Relaxed structures: Y10Ga3Sb3

One point defect at a time was put into Y10Ga3Sb3: Ga interstitial; H interstitial. The perfect cell has 32 atoms. Its lattice was held, and the atoms relaxed.

Y10Ga3Sb3 (P-62m), relaxed in r2SCAN (VASP):
{"group": "P-62m", "cell": {"a": 8.757, "c": 6.532}, "sites": [["Ga", "3f", 0, 0.3931, 0], ["Sb", "3g", 0, 0.6034, 0.5], ["Y", "3f", 0, 0.7593, 0], ["Y", "3g", 0, 0.2397, 0.5], ["Y", "4h", "1/3", "2/3", 0.2398]]}

Y10Ga3Sb3 (P-62m), relaxed in PBEsol (VASP):
{"group": "P-62m", "cell": {"a": 8.671, "c": 6.409}, "sites": [["Ga", "3f", 0, 0.6057, 0], ["Sb", "3g", 0, 0.3971, 0.5], ["Y", "3f", 0, 0.2399, 0], ["Y", "3g", 0, 0.7607, 0.5], ["Y", "4h", "1/3", "2/3", 0.2415]]}

A neutral Ga interstitial in Y10Ga3Sb3 (P-62m), 32-atom cell, relaxed in r2SCAN (VASP):
{"group": "P31m", "cell": {"a": 8.757, "c": 13.064}, "sites": [["Ga", "1a", 0, 0, 0.8758], ["Ga", "3c", 0, 0.6082, 0.4986], ["Ga", "3c", 0, 0.609, 0.0041], ["Sb", "3c", 0, 0.3952, 0.7493], ["Sb", "3c", 0, 0.3964, 0.2507], ["Y", "2b", "1/3", "2/3", 0.1213], ["Y", "2b", "1/3", "2/3", 0.3802], ["Y", "2b", "1/3", "2/3", 0.62], ["Y", "2b", "1/3", "2/3", 0.8801], ["Y", "3c", 0, 0.2433, 0.4957], ["Y", "3c", 0, 0.2514, 0.0106], ["Y", "3c", 0, 0.754, 0.7362], ["Y", "3c", 0, 0.7588, 0.2536]]}

A neutral Ga interstitial in Y10Ga3Sb3 (P-62m), 32-atom cell, relaxed in PBEsol (VASP):
{"group": "P31m", "cell": {"a": 8.671, "c": 12.818}, "sites": [["Ga", "1a", 0, 0, 0.8761], ["Ga", "3c", 0, 0.6075, 0.4991], ["Ga", "3c", 0, 0.6112, 0.0026], ["Sb", "3c", 0, 0.3932, 0.7507], ["Sb", "3c", 0, 0.3969, 0.2512], ["Y", "2b", "1/3", "2/3", 0.122], ["Y", "2b", "1/3", "2/3", 0.3796], ["Y", "2b", "1/3", "2/3", 0.6215], ["Y", "2b", "1/3", "2/3", 0.8791], ["Y", "3c", 0, 0.2432, 0.4959], ["Y", "3c", 0, 0.2549, 0.0102], ["Y", "3c", 0, 0.7512, 0.7356], ["Y", "3c", 0, 0.7589, 0.253]]}

A neutral H interstitial in Y10Ga3Sb3 (P-62m), 32-atom cell, relaxed in r2SCAN (VASP):
{"group": "P31m", "cell": {"a": 8.757, "c": 13.064}, "sites": [["Ga", "3c", 0, 0.6075, 0.5014], ["Ga", "3c", 0, 0.6109, 0.0005], ["H", "1a", 0, 0, 0.8458], ["Sb", "3c", 0, 0.396, 0.751], ["Sb", "3c", 0, 0.3964, 0.2507], ["Y", "2b", "1/3", "2/3", 0.1212], ["Y", "2b", "1/3", "2/3", 0.3809], ["Y", "2b", "1/3", "2/3", 0.6217], ["Y", "2b", "1/3", "2/3", 0.8802], ["Y", "3c", 0, 0.2413, 0.5008], ["Y", "3c", 0, 0.2475, 0.0029], ["Y", "3c", 0, 0.7599, 0.2503], ["Y", "3c", 0, 0.7602, 0.7496]]}

A neutral H interstitial in Y10Ga3Sb3 (P-62m), 32-atom cell, relaxed in PBEsol (VASP):
{"group": "P31m", "cell": {"a": 8.671, "c": 12.818}, "sites": [["Ga", "3c", 0, 0.6061, 0.501], ["Ga", "3c", 0, 0.6081, 0.9999], ["H", "1a", 0, 0, 0.8612], ["Sb", "3c", 0, 0.3963, 0.7503], ["Sb", "3c", 0, 0.397, 0.2503], ["Y", "2b", "1/3", "2/3", 0.1213], ["Y", "2b", "1/3", "2/3", 0.3797], ["Y", "2b", "1/3", "2/3", 0.6221], ["Y", "2b", "1/3", "2/3", 0.8792], ["Y", "3c", 0, 0.2402, 0.5006], ["Y", "3c", 0, 0.2437, 0.0011], ["Y", "3c", 0, 0.7595, 0.75], ["Y", "3c", 0, 0.7604, 0.2499]]}
